Relaxed structures: CrO2

Biaxial strain was applied to CrO2 in the (110) plane. Positive strain is tensile. The atoms and the rest of the lattice relaxed, so that the only stress is the imposed one.

CrO2 (P42/mnm), -0.8% biaxial strain in the (110) plane, spin-polarized, relaxed in PBEsol (GPAW):
{"group": "Cmmm", "cell": {"a": 6.173, "b": 6.244, "c": 2.871}, "sites": [["Cr", "2b", 0, 0.5, 0], ["Cr", "2d", 0, 0, 0.5], ["O", "4h", 0.1971, 0.5, 0.5], ["O", "4i", 0, 0.1973, 0]]}

CrO2 (P42/mnm), -1.6% biaxial strain in the (110) plane, spin-polarized, relaxed in PBEsol (GPAW):
{"group": "Cmmm", "cell": {"a": 6.123, "b": 6.266, "c": 2.848}, "sites": [["Cr", "2b", 0, 0.5, 0], ["Cr", "2d", 0, 0, 0.5], ["O", "4h", 0.1975, 0.5, 0.5], ["O", "4i", 0, 0.1979, 0]]}

CrO2 (P42/mnm), -2.4% biaxial strain in the (110) plane, spin-polarized, relaxed in PBEsol (GPAW):
{"group": "Cmmm", "cell": {"a": 6.073, "b": 6.288, "c": 2.825}, "sites": [["Cr", "2b", 0, 0.5, 0], ["Cr", "2d", 0, 0, 0.5], ["O", "4h", 0.1979, 0.5, 0.5], ["O", "4i", 0, 0.1985, 0]]}

CrO2 (P42/mnm), -2.4% biaxial strain in the (110) plane, other dimensions held, spin-polarized, relaxed in PBEsol (GPAW):
{"group": "Cmmm", "cell": {"a": 6.073, "b": 6.223, "c": 2.825}, "sites": [["Cr", "2b", 0, 0.5, 0], ["Cr", "2d", 0, 0, 0.5], ["O", "4h", 0.198, 0.5, 0.5], ["O", "4i", 0, 0.1986, 0]]}
